Relaxed structures: La2ZnGa3Al4

In La2ZnGa3Al4, one Ga atom in 12 (5-fold site) was replaced by Si, Sn or Hg. All runs used one cell of 40 atoms, in which the atoms and the lattice relaxed.

La2ZnGa3Al4 (P-4m2), relaxed in PBEsol:
{"group": "P-4m2", "cell": {"a": 4.294, "c": 10.736}, "sites": [["Al", "1c", 0.5, 0.5, 0.5], ["Al", "1d", 0, 0, 0.5], ["Al", "2g", 0, 0.5, 0.8707], ["Ga", "1b", 0.5, 0.5, 0], ["Ga", "2g", 0, 0.5, 0.6383], ["La", "2g", 0, 0.5, 0.2452], ["Zn", "1a", 0, 0, 0]]}

La2ZnGa3Al4 (P-4m2), relaxed in HISS:
{"group": "P-4m2", "cell": {"a": 4.334, "c": 10.762}, "sites": [["Al", "1c", 0.5, 0.5, 0.5], ["Al", "1d", 0, 0, 0.5], ["Al", "2g", 0, 0.5, 0.8701], ["Ga", "1b", 0.5, 0.5, 0], ["Ga", "2g", 0, 0.5, 0.6367], ["La", "2g", 0, 0.5, 0.2446], ["Zn", "1a", 0, 0, 0]]}

La2ZnGa3Al4 (P-4m2), relaxed in HSE06:
{"group": "P-4m2", "cell": {"a": 4.341, "c": 10.818}, "sites": [["Al", "1c", 0.5, 0.5, 0.5], ["Al", "1d", 0, 0, 0.5], ["Al", "2g", 0, 0.5, 0.8697], ["Ga", "1b", 0.5, 0.5, 0], ["Ga", "2g", 0, 0.5, 0.6371], ["La", "2g", 0, 0.5, 0.2451], ["Zn", "1a", 0, 0, 0]]}

Si substituting for Ga (5-fold site) in La2ZnGa3Al4 (P-4m2), 1 in 12, relaxed in r2SCAN:
40
Lattice="0 8.7524 0 -8.7487 0 0 4.3743 4.3762 10.5864" pbc="T T T"
Zn -4.374 4.39 -0.001
Ga -6.552 6.564 0
Ga -2.197 6.564 0
Zn -4.374 8.738 -0.001
Al -6.563 4.375 1.349
Al -2.185 4.375 1.349
Al -6.563 8.753 1.349
Al -2.185 8.753 1.349
La -4.374 2.188 2.569
La 0 2.188 2.574
La -4.374 6.564 2.603
La 0 6.564 2.576
Ga -6.568 4.369 3.871
Ga -2.181 4.369 3.871
Ga -6.568 8.759 3.871
Ga -2.181 8.759 3.871
Al -4.374 4.366 5.297
Al 0 4.362 5.302
Al -2.177 6.564 5.297
Al 2.177 6.564 5.297
Al -4.374 8.762 5.297
Al 0 8.767 5.302
Al -2.174 10.941 5.299
Al 2.174 10.941 5.299
Ga -4.374 6.564 6.719
Ga 0 6.564 6.728
Ga -4.374 10.941 6.728
Si 0 10.941 6.706
La -2.178 4.366 7.997
La 2.178 4.366 7.997
La -2.178 8.763 7.997
La 2.178 8.763 7.997
Al -4.374 6.564 9.225
Al 0 6.564 9.249
Al -4.374 10.941 9.246
Al 0 10.941 9.215
Zn -4.374 4.382 10.581
Ga -2.194 6.564 10.583
Ga 2.194 6.564 10.583
Zn -4.374 8.747 10.581

Si substituting for Ga (5-fold site) in La2ZnGa3Al4 (P-4m2), 1 in 12, relaxed in PBEsol:
40
Lattice="0 8.5664 0 -8.5647 0 0 4.2823 4.2832 10.7609" pbc="T T T"
Zn -4.282 0.001 0.003
Zn -4.282 4.282 0.003
Ga -6.427 6.425 0.002
Ga -2.137 6.425 0.002
Al -6.426 4.282 1.396
Al -2.139 4.282 1.396
Al -6.426 8.568 1.396
Al -2.139 8.568 1.396
La -4.282 2.142 2.633
La 0 2.142 2.641
La -4.282 6.425 2.639
La 0 6.425 2.638
Ga -6.429 4.277 3.895
Ga -2.136 4.277 3.895
Ga -6.429 8.572 3.895
Ga -2.136 8.572 3.895
Al -4.282 4.279 5.377
Al 0 4.263 5.386
Al -2.136 6.425 5.378
Al 2.136 6.425 5.378
Al -4.282 8.57 5.377
Al 0 8.587 5.386
Al -2.12 10.708 5.384
Al 2.12 10.708 5.384
Ga -4.282 6.425 6.863
Ga 0 6.425 6.864
Ga -4.282 10.708 6.863
Si 0 10.708 6.892
La -2.127 4.269 8.118
La 2.127 4.269 8.118
La -2.127 8.58 8.118
La 2.127 8.58 8.118
Al -4.282 6.425 9.352
Al 0 6.425 9.368
Al -4.282 10.708 9.364
Al 0 10.708 9.37
Zn -4.282 4.286 10.758
Ga -2.145 6.425 10.758
Ga 2.145 6.425 10.758
Zn -4.282 8.563 10.758

Si substituting for Ga (5-fold site) in La2ZnGa3Al4 (P-4m2), 1 in 12, relaxed in HISS:
40
Lattice="0 8.6561 0 -8.6535 0 0 4.3268 4.328 10.7616" pbc="T T T"
Zn -4.327 4.336 -0.001
Zn -4.327 8.648 -0.001
Al -6.492 4.328 1.403
Al -2.162 4.328 1.403
Al -6.492 8.656 1.403
Al -2.162 8.656 1.403
La -4.327 2.164 2.621
La 0 2.164 2.63
La -4.327 6.492 2.642
La 0 6.492 2.63
Ga -6.497 4.321 3.919
Ga -2.157 4.321 3.919
Ga -6.497 8.663 3.919
Ga -2.157 8.663 3.919
Al -4.327 4.321 5.381
Al 0 4.312 5.387
Al -2.155 6.492 5.381
Al 2.155 6.492 5.381
Al -4.327 8.663 5.381
Al 0 8.672 5.387
Al -2.147 10.82 5.385
Al 2.147 10.82 5.385
Ga -4.327 6.492 6.845
Ga -4.327 10.82 6.848
Ga 0 6.492 6.85
Si 0 10.82 6.853
La -2.154 4.319 8.125
La 2.154 4.319 8.125
La -2.154 8.666 8.125
La 2.154 8.666 8.125
Al -4.327 6.492 9.349
Al 0 10.82 9.346
Al 0 6.492 9.369
Al -4.327 10.82 9.363
Zn -4.327 4.332 10.758
Ga -2.169 6.492 10.76
Ga 2.169 6.492 10.76
Zn -4.327 8.652 10.758
Ga -2.161 10.82 10.76
Ga 2.161 10.82 10.76

Si substituting for Ga (5-fold site) in La2ZnGa3Al4 (P-4m2), 1 in 12, relaxed in HSE06:
40
Lattice="0 8.6646 0 -8.6614 0 0 4.3307 4.3323 10.8315" pbc="T T T"
Zn -4.331 4.336 -0.001
Zn -4.331 8.661 -0.001
Al -6.498 4.332 1.416
Al -2.164 4.332 1.416
Al -6.498 8.665 1.416
Al -2.164 8.665 1.416
La -4.331 2.166 2.646
La 0 2.166 2.655
La -4.331 6.498 2.659
La 0 6.498 2.654
Ga -6.502 4.325 3.938
Ga -2.159 4.325 3.938
Ga -6.502 8.672 3.938
Ga -2.159 8.672 3.938
Al -4.331 4.327 5.415
Al 0 4.312 5.423
Al -2.158 6.498 5.415
Al 2.158 6.498 5.415
Al -4.331 8.67 5.415
Al 0 8.685 5.423
Al -2.143 10.831 5.421
Al 2.143 10.831 5.421
Ga -4.331 6.498 6.896
Ga 0 6.498 6.898
Ga -4.331 10.831 6.895
Si 0 10.831 6.913
La -2.154 4.321 8.172
La 2.154 4.321 8.172
La -2.154 8.676 8.172
La 2.154 8.676 8.172
Al -4.331 6.498 9.406
Al 0 6.498 9.422
Al -4.331 10.831 9.417
Al 0 10.831 9.407
Zn -4.331 4.335 10.829
Ga -2.169 6.498 10.83
Ga 2.169 6.498 10.83
Zn -4.331 8.662 10.829
Ga -2.166 10.831 10.83
Ga 2.166 10.831 10.83

Sn substituting for Ga (5-fold site) in La2ZnGa3Al4 (P-4m2), 1 in 12, relaxed in r2SCAN:
40
Lattice="0 8.8207 0 -8.8102 0 0 4.4051 4.4103 10.6131" pbc="T T T"
Zn 0 0.053 0.012
Ga -6.659 2.205 0.013
Ga -2.151 2.205 0.013
Zn -4.405 4.433 0.012
Zn 0 4.357 0.012
Ga -6.587 6.616 0.015
Ga -2.224 6.616 0.015
Zn -4.405 8.798 0.012
Al -6.609 4.408 1.349
Al -2.201 4.408 1.349
Al -6.609 8.823 1.349
Al -2.201 8.823 1.349
La -4.405 2.205 2.5
La 0 6.616 2.502
La -4.405 6.616 2.609
La 0 2.205 2.681
Ga -6.593 4.425 3.868
Ga -2.217 4.425 3.868
Ga -6.593 8.806 3.868
Ga -2.217 8.806 3.868
Al -6.394 2.205 5.223
Al -2.416 2.205 5.223
Al 0 4.623 5.227
Al 0 8.608 5.227
Al -4.405 4.377 5.314
Al -2.167 6.616 5.312
Al 2.167 6.616 5.312
Al -4.405 8.854 5.314
Sn 0 11.026 6.626
Ga -4.405 6.616 6.705
Ga 0 6.616 6.837
Ga -4.405 11.026 6.836
La -2.221 4.429 8.043
La 2.221 4.429 8.043
La -2.221 8.802 8.043
La 2.221 8.802 8.043
Al -4.405 6.616 9.223
Al 0 6.616 9.346
Al -4.405 11.026 9.343
Al 0 11.026 9.31

Sn substituting for Ga (5-fold site) in La2ZnGa3Al4 (P-4m2), 1 in 12, relaxed in PBEsol:
40
Lattice="0 8.6309 0 -8.6271 0 0 4.3135 4.3155 10.7831" pbc="T T T"
Zn -4.314 0.015 0.021
Zn 0 0.017 0.009
Ga -6.486 2.158 0.009
Ga -2.141 2.158 0.009
Zn -4.314 4.3 0.021
Zn 0 4.299 0.009
Ga -6.486 6.473 0.024
Ga -2.141 6.473 0.024
Al -6.474 4.311 1.393
Al -2.153 4.311 1.393
Al -6.474 8.635 1.393
Al -2.153 8.635 1.393
La -4.314 2.158 2.596
La -4.314 6.473 2.63
La 0 6.473 2.597
La 0 2.158 2.68
Ga -6.454 4.332 3.889
Ga -2.173 4.332 3.889
Ga -6.454 8.615 3.889
Ga -2.173 8.615 3.889
Al -6.309 2.158 5.303
Al -2.318 2.158 5.303
Al 0 4.475 5.305
Al 0 8.471 5.305
Al -4.314 4.318 5.399
Al -2.159 6.473 5.398
Al 2.159 6.473 5.398
Al -4.314 8.628 5.399
Sn 0 10.789 6.822
Ga -4.314 6.473 6.89
Ga 0 6.473 6.929
Ga -4.314 10.789 6.93
La -2.174 4.333 8.166
La 2.174 4.333 8.166
La -2.174 8.614 8.166
La 2.174 8.614 8.166
Al -4.314 6.473 9.393
Al 0 6.473 9.421
Al -4.314 10.789 9.421
Al 0 10.789 9.493

Sn substituting for Ga (5-fold site) in La2ZnGa3Al4 (P-4m2), 1 in 12, relaxed in HISS:
40
Lattice="0 8.7126 0 -8.7061 0 0 4.353 4.3563 10.8096" pbc="T T T"
Zn -4.353 0.005 0.014
Zn 0 0.025 0.013
Ga -6.55 2.178 0.013
Ga -2.156 2.178 0.013
Zn 0 4.332 0.013
Zn -4.353 4.351 0.014
Ga -6.534 6.534 0.017
Ga -2.172 6.534 0.017
Al -6.531 4.354 1.405
Al -2.175 4.354 1.405
Al -6.531 8.715 1.405
Al -2.175 8.715 1.405
La -4.353 2.178 2.588
La -4.353 6.534 2.637
La 0 6.534 2.588
La 0 2.178 2.694
Ga -6.516 4.37 3.919
Ga -2.19 4.37 3.919
Ga -6.516 8.699 3.919
Ga -2.19 8.699 3.919
Al -6.355 2.178 5.322
Al -2.351 2.178 5.322
Al 0 4.528 5.324
Al 0 8.541 5.324
Al -4.353 4.35 5.411
Al -2.17 6.534 5.409
Al 2.17 6.534 5.409
Al -4.353 8.719 5.411
Sn 0 10.891 6.808
Ga -4.353 6.534 6.882
Ga 0 6.534 6.934
Ga -4.353 10.891 6.937
La -2.196 4.376 8.191
La 2.196 4.376 8.191
La -2.196 8.693 8.191
La 2.196 8.693 8.191
Al -4.353 6.534 9.403
Al 0 6.534 9.445
Al -4.353 10.891 9.447
Al 0 10.891 9.485

Sn substituting for Ga (5-fold site) in La2ZnGa3Al4 (P-4m2), 1 in 12, relaxed in HSE06:
40
Lattice="0 8.7243 0 -8.718 0 0 4.359 4.3621 10.8721" pbc="T T T"
Zn -4.359 0.007 0.016
Zn 0 0.023 0.013
Ga -6.558 2.181 0.013
Ga -2.16 2.181 0.013
Zn 0 4.339 0.013
Zn -4.359 4.355 0.016
Ga -6.545 6.543 0.02
Ga -2.173 6.543 0.02
Al -6.54 4.359 1.417
Al -2.178 4.359 1.417
Al -6.54 8.727 1.417
Al -2.178 8.727 1.417
La -4.359 2.181 2.611
La 0 6.543 2.611
La 0 2.181 2.712
La -4.359 6.543 2.656
Ga -6.524 4.377 3.936
Ga -2.194 4.377 3.936
Ga -6.524 8.71 3.936
Ga -2.194 8.71 3.936
Al -6.366 2.181 5.35
Al -2.352 2.181 5.35
Al -4.359 4.357 5.443
Al 0 4.532 5.352
Al -2.174 6.543 5.441
Al 2.174 6.543 5.441
Al 0 8.554 5.352
Al -4.359 8.729 5.443
Ga -4.359 6.543 6.928
Sn 0 10.905 6.852
Ga 0 6.543 6.979
Ga -4.359 10.905 6.981
La -2.198 4.381 8.233
La 2.198 4.381 8.233
La -2.198 8.705 8.233
La 2.198 8.705 8.233
Al -4.359 6.543 9.455
Al 0 6.543 9.494
Al -4.359 10.905 9.497
Al 0 10.905 9.538

Hg substituting for Ga (5-fold site) in La2ZnGa3Al4 (P-4m2), 1 in 12, relaxed in r2SCAN:
40
Lattice="0 8.7339 0 -8.7369 0 0 4.3684 4.367 10.7063" pbc="T T T"
Zn 0 0.014 0.013
Ga -6.562 2.183 0.011
Ga -2.175 2.183 0.011
Zn 0 4.353 0.013
Ga -6.545 6.55 -0.001
Ga -2.192 6.55 -0.001
Al -6.55 4.369 1.365
Al -2.187 4.369 1.365
Al -6.55 8.732 1.365
Al -2.187 8.732 1.365
La -4.368 2.183 2.596
La -4.368 6.55 2.591
La 0 6.55 2.591
La 0 2.183 2.676
Ga -6.542 4.377 3.881
Ga -2.194 4.377 3.881
Ga -6.542 8.724 3.881
Ga -2.194 8.724 3.881
Al -6.474 2.183 5.328
Al -2.263 2.183 5.328
Al 0 4.445 5.326
Al 0 8.656 5.326
Al -4.368 4.356 5.355
Al -2.174 6.55 5.354
Al 2.174 6.55 5.354
Al -4.368 8.745 5.355
Ga -4.368 6.55 6.807
Ga 0 6.55 6.844
Ga -4.368 10.917 6.848
Hg 0 10.917 6.754
La -2.2 4.383 8.111
La 2.2 4.383 8.111
La -2.2 8.718 8.111
La 2.2 8.718 8.111
Al -4.368 6.55 9.34
Al 0 10.917 9.336
Al 0 6.55 9.358
Al -4.368 10.917 9.364
Zn 0 8.737 10.705
Zn 0 13.098 10.705

Hg substituting for Ga (5-fold site) in La2ZnGa3Al4 (P-4m2), 1 in 12, relaxed in PBEsol:
40
Lattice="0 8.6234 0 -8.6274 0 0 4.3137 4.3117 10.718" pbc="T T T"
Zn 0 0.012 0.013
Ga -6.479 2.156 0.01
Ga -2.148 2.156 0.01
Zn 0 4.3 0.013
Al -6.468 4.314 1.379
Al -2.16 4.314 1.379
Al -6.468 8.621 1.379
Al -2.16 8.621 1.379
La -4.314 2.156 2.614
La -4.314 6.468 2.609
La 0 6.468 2.608
La 0 2.156 2.682
Ga -6.459 4.323 3.871
Ga -2.168 4.323 3.871
Ga -6.459 8.612 3.871
Ga -2.168 8.612 3.871
Al -6.392 2.156 5.331
Al -2.235 2.156 5.331
Al 0 4.388 5.328
Al 0 8.547 5.328
Al -4.314 4.307 5.365
Al -2.154 6.468 5.364
Al 2.154 6.468 5.364
Al -4.314 8.628 5.365
Ga -4.314 6.468 6.838
Hg 0 10.779 6.765
Ga 0 6.468 6.867
Ga -4.314 10.779 6.87
La -2.175 4.33 8.108
La 2.175 4.33 8.108
La -2.175 8.605 8.108
La 2.175 8.605 8.108
Al -4.314 6.468 9.343
Al 0 10.779 9.324
Al 0 6.468 9.355
Al -4.314 10.779 9.362
Zn 0 8.63 10.716
Ga -2.145 10.779 10.717
Ga 2.145 10.779 10.717
Zn 0 12.929 10.716

Hg substituting for Ga (5-fold site) in La2ZnGa3Al4 (P-4m2), 1 in 12, relaxed in HISS:
40
Lattice="0 8.691 0 -8.6962 0 0 4.3481 4.3455 10.7731" pbc="T T T"
Zn 0 0.009 0.013
Ga -6.527 2.173 0.011
Ga -2.169 2.173 0.011
Zn 0 4.337 0.013
Al -6.519 4.348 1.396
Al -2.177 4.348 1.396
Al -6.519 8.689 1.396
Al -2.177 8.689 1.396
La -4.348 2.173 2.627
La -4.348 6.518 2.614
La 0 6.518 2.62
La 0 2.173 2.697
Ga -6.511 4.357 3.904
Ga -2.185 4.357 3.904
Ga -6.511 8.68 3.904
Ga -2.185 8.68 3.904
Al -6.452 2.173 5.363
Al -2.245 2.173 5.363
Al -4.348 4.341 5.39
Al 0 4.416 5.359
Al -2.171 6.518 5.389
Al 2.171 6.518 5.389
Al 0 8.621 5.359
Al -4.348 8.695 5.39
Hg 0 10.864 6.802
Ga -4.348 6.518 6.858
Ga 0 6.518 6.881
Ga -4.348 10.864 6.883
La -2.189 4.361 8.152
La 2.189 4.361 8.152
La -2.189 8.675 8.152
La 2.189 8.675 8.152
Al -4.348 6.518 9.385
Al 0 6.518 9.385
Al -4.348 10.864 9.391
Al 0 10.864 9.375
Zn 0 4.346 10.772
Zn 0 8.691 10.772
Ga -2.17 10.864 10.772
Ga 2.17 10.864 10.772

Hg substituting for Ga (5-fold site) in La2ZnGa3Al4 (P-4m2), 1 in 12, relaxed in HSE06:
40
Lattice="0 8.71 0 -8.7141 0 0 4.357 4.355 10.8178" pbc="T T T"
Zn 0 0.009 0.013
Ga -6.541 2.178 0.011
Ga -2.173 2.178 0.011
Zn 0 4.346 0.013
Al -6.532 4.357 1.404
Al -2.182 4.357 1.404
Al -6.532 8.708 1.404
Al -2.182 8.708 1.404
La -4.357 2.178 2.642
La -4.357 6.532 2.631
La 0 6.533 2.635
La 0 2.177 2.711
Ga -6.525 4.366 3.918
Ga -2.189 4.366 3.918
Ga -6.525 8.699 3.918
Ga -2.189 8.699 3.918
Al -6.464 2.178 5.384
Al -2.25 2.178 5.384
Al -4.357 4.35 5.413
Al 0 4.426 5.382
Al -2.175 6.533 5.412
Al 2.175 6.533 5.412
Al 0 8.639 5.382
Al -4.357 8.715 5.413
Hg 0 10.888 6.829
Ga -4.357 6.533 6.89
Ga 0 6.533 6.915
Ga -4.357 10.888 6.917
La -2.195 4.372 8.181
La 2.195 4.372 8.181
La -2.195 8.693 8.181
La 2.195 8.693 8.181
Al -4.357 6.533 9.421
Al 0 6.532 9.424
Al -4.357 10.888 9.43
Al 0 10.888 9.407
Zn 0 8.712 10.816
Ga -2.172 10.888 10.816
Ga 2.172 10.888 10.816
Zn 0 13.063 10.816
